Relaxed structures: Ca2PdIn8

The amount of Ti in Ca2PdIn8 was varied, by putting it in place of one Ca atom in cells of 44 and 22 atoms. In each cell the atoms and the lattice relaxed.

Ca2PdIn8 (P4/mmm), relaxed in r2SCAN:
{"group": "P4/mmm", "cell": {"a": 4.718, "c": 12.084}, "sites": [["Ca", "2g", 0, 0, 0.3101], ["In", "2e", 0, 0.5, 0.5], ["In", "2h", 0.5, 0.5, 0.306], ["In", "4i", 0, 0.5, 0.1249], ["Pd", "1a", 0, 0, 0]]}

Ca2PdIn8 (P4/mmm), relaxed in HSE06:
{"group": "P4/mmm", "cell": {"a": 4.737, "c": 12.109}, "sites": [["Ca", "2g", 0, 0, 0.3097], ["In", "2e", 0, 0.5, 0.5], ["In", "2h", 0.5, 0.5, 0.3056], ["In", "4i", 0, 0.5, 0.1246], ["Pd", "1a", 0, 0, 0]]}

Ca2PdIn8 (P4/mmm), relaxed in HSE03:
{"group": "P4/mmm", "cell": {"a": 4.742, "c": 12.144}, "sites": [["Ca", "2g", 0, 0, 0.3097], ["In", "2e", 0, 0.5, 0.5], ["In", "2h", 0.5, 0.5, 0.3063], ["In", "4i", 0, 0.5, 0.1245], ["Pd", "1a", 0, 0, 0]]}

Ti substituting for Ca in Ca2PdIn8 (P4/mmm), 12.5% Ti, relaxed in PBEsol:
{"group": "I4mm", "cell": {"a": 9.286, "c": 23.846}, "sites": [["Ca", "2a", 0, 0, 0.3461], ["Ca", "2a", 0, 0, 0.6547], ["Ca", "2a", 0, 0, 0.8464], ["Ca", "4b", 0, 0.5, 0.1551], ["Ca", "4b", 0, 0.5, 0.3427], ["In", "8c", 0.2454, 0.2454, 0.1543], ["In", "8c", 0.249, 0.249, 0.346], ["In", "8d", 0, 0.2413, 0.2465], ["In", "8d", 0, 0.2431, 0.0648], ["In", "8d", 0, 0.2492, 0.7499], ["In", "8d", 0, 0.2506, 0.5636], ["In", "8d", 0, 0.2507, 0.4374], ["In", "8d", 0, 0.2553, 0.938], ["Pd", "2a", 0, 0, 0.5011], ["Pd", "2a", 0, 0, 0.997], ["Pd", "4b", 0, 0.5, 0.0038], ["Ti", "2a", 0, 0, 0.1498]]}

Ti substituting for Ca in Ca2PdIn8 (P4/mmm), 12.5% Ti, relaxed in r2SCAN:
{"group": "I4mm", "cell": {"a": 9.372, "c": 24.06}, "sites": [["Ca", "2a", 0, 0, 0.346], ["Ca", "2a", 0, 0, 0.6545], ["Ca", "2a", 0, 0, 0.8463], ["Ca", "4b", 0, 0.5, 0.1552], ["Ca", "4b", 0, 0.5, 0.3424], ["In", "8c", 0.2454, 0.2454, 0.1535], ["In", "8c", 0.2489, 0.2489, 0.3472], ["In", "8d", 0, 0.2407, 0.2462], ["In", "8d", 0, 0.2426, 0.0646], ["In", "8d", 0, 0.2488, 0.7498], ["In", "8d", 0, 0.2506, 0.4377], ["In", "8d", 0, 0.2511, 0.5632], ["In", "8d", 0, 0.2556, 0.9384], ["Pd", "2a", 0, 0, 0.5014], ["Pd", "2a", 0, 0, 0.9968], ["Pd", "4b", 0, 0.5, 0.0038], ["Ti", "2a", 0, 0, 0.15]]}

Ti substituting for Ca in Ca2PdIn8 (P4/mmm), 12.5% Ti, relaxed in HSE06:
{"group": "I4mm", "cell": {"a": 9.401, "c": 24.114}, "sites": [["Ca", "2a", 0, 0, 0.3463], ["Ca", "2a", 0, 0, 0.6544], ["Ca", "2a", 0, 0, 0.8467], ["Ca", "4b", 0, 0.5, 0.155], ["Ca", "4b", 0, 0.5, 0.3424], ["In", "8c", 0.2454, 0.2454, 0.1535], ["In", "8c", 0.2488, 0.2488, 0.3472], ["In", "8d", 0, 0.2402, 0.2459], ["In", "8d", 0, 0.2418, 0.0646], ["In", "8d", 0, 0.2488, 0.7499], ["In", "8d", 0, 0.2508, 0.4378], ["In", "8d", 0, 0.251, 0.563], ["In", "8d", 0, 0.2563, 0.9387], ["Pd", "2a", 0, 0, 0.5013], ["Pd", "2a", 0, 0, 0.9963], ["Pd", "4b", 0, 0.5, 0.0044], ["Ti", "2a", 0, 0, 0.1492]]}

Ti substituting for Ca in Ca2PdIn8 (P4/mmm), 12.5% Ti, relaxed in HSE03:
{"group": "I4mm", "cell": {"a": 9.419, "c": 24.156}, "sites": [["Ca", "2a", 0, 0, 0.3463], ["Ca", "2a", 0, 0, 0.6544], ["Ca", "2a", 0, 0, 0.8468], ["Ca", "4b", 0, 0.5, 0.155], ["Ca", "4b", 0, 0.5, 0.3424], ["In", "8c", 0.2452, 0.2452, 0.1536], ["In", "8c", 0.2488, 0.2488, 0.347], ["In", "8d", 0, 0.2403, 0.246], ["In", "8d", 0, 0.2418, 0.0646], ["In", "8d", 0, 0.2489, 0.7499], ["In", "8d", 0, 0.2507, 0.4378], ["In", "8d", 0, 0.251, 0.563], ["In", "8d", 0, 0.2562, 0.9387], ["Pd", "2a", 0, 0, 0.5013], ["Pd", "2a", 0, 0, 0.9962], ["Pd", "4b", 0, 0.5, 0.0044], ["Ti", "2a", 0, 0, 0.1492]]}

Ti substituting for Ca in Ca2PdIn8 (P4/mmm), 25% Ti, relaxed in PBEsol:
{"group": "I4mm", "cell": {"a": 6.533, "c": 23.651}, "sites": [["Ca", "2a", 0, 0, 0.1604], ["Ca", "2a", 0, 0, 0.3444], ["Ca", "2a", 0, 0, 0.6545], ["In", "4b", 0, 0.5, 0.1545], ["In", "4b", 0, 0.5, 0.3453], ["In", "8c", 0.2409, 0.2409, 0.7541], ["In", "8c", 0.2453, 0.2453, 0.9338], ["In", "8c", 0.25, 0.25, 0.0621], ["Pd", "2a", 0, 0, 0.495], ["Pd", "2a", 0, 0, 0.9988], ["Ti", "2a", 0, 0, 0.8472]]}

Ti substituting for Ca in Ca2PdIn8 (P4/mmm), 25% Ti, relaxed in r2SCAN:
{"group": "I4mm", "cell": {"a": 6.594, "c": 23.846}, "sites": [["Ca", "2a", 0, 0, 0.1613], ["Ca", "2a", 0, 0, 0.3442], ["Ca", "2a", 0, 0, 0.6543], ["In", "4b", 0, 0.5, 0.1531], ["In", "4b", 0, 0.5, 0.3462], ["In", "8c", 0.2399, 0.2399, 0.7545], ["In", "8c", 0.2453, 0.2453, 0.934], ["In", "8c", 0.2494, 0.2494, 0.0617], ["Pd", "2a", 0, 0, 0.4952], ["Pd", "2a", 0, 0, 0.9985], ["Ti", "2a", 0, 0, 0.847]]}

Ti substituting for Ca in Ca2PdIn8 (P4/mmm), 25% Ti, relaxed in HSE06:
{"group": "I4mm", "cell": {"a": 6.609, "c": 23.888}, "sites": [["Ca", "2a", 0, 0, 0.1615], ["Ca", "2a", 0, 0, 0.3445], ["Ca", "2a", 0, 0, 0.6541], ["In", "4b", 0, 0.5, 0.153], ["In", "4b", 0, 0.5, 0.3462], ["In", "8c", 0.2396, 0.2396, 0.755], ["In", "8c", 0.2444, 0.2444, 0.9339], ["In", "8c", 0.2496, 0.2496, 0.0615], ["Pd", "2a", 0, 0, 0.4942], ["Pd", "2a", 0, 0, 0.9988], ["Ti", "2a", 0, 0, 0.8472]]}

Ti substituting for Ca in Ca2PdIn8 (P4/mmm), 25% Ti, relaxed in HSE03:
{"group": "I4mm", "cell": {"a": 6.621, "c": 23.937}, "sites": [["Ca", "2a", 0, 0, 0.1613], ["Ca", "2a", 0, 0, 0.3446], ["Ca", "2a", 0, 0, 0.6542], ["In", "4b", 0, 0.5, 0.1532], ["In", "4b", 0, 0.5, 0.3461], ["In", "8c", 0.2397, 0.2397, 0.755], ["In", "8c", 0.2442, 0.2442, 0.9339], ["In", "8c", 0.2498, 0.2498, 0.0614], ["Pd", "2a", 0, 0, 0.4941], ["Pd", "2a", 0, 0, 0.9988], ["Ti", "2a", 0, 0, 0.8473]]}
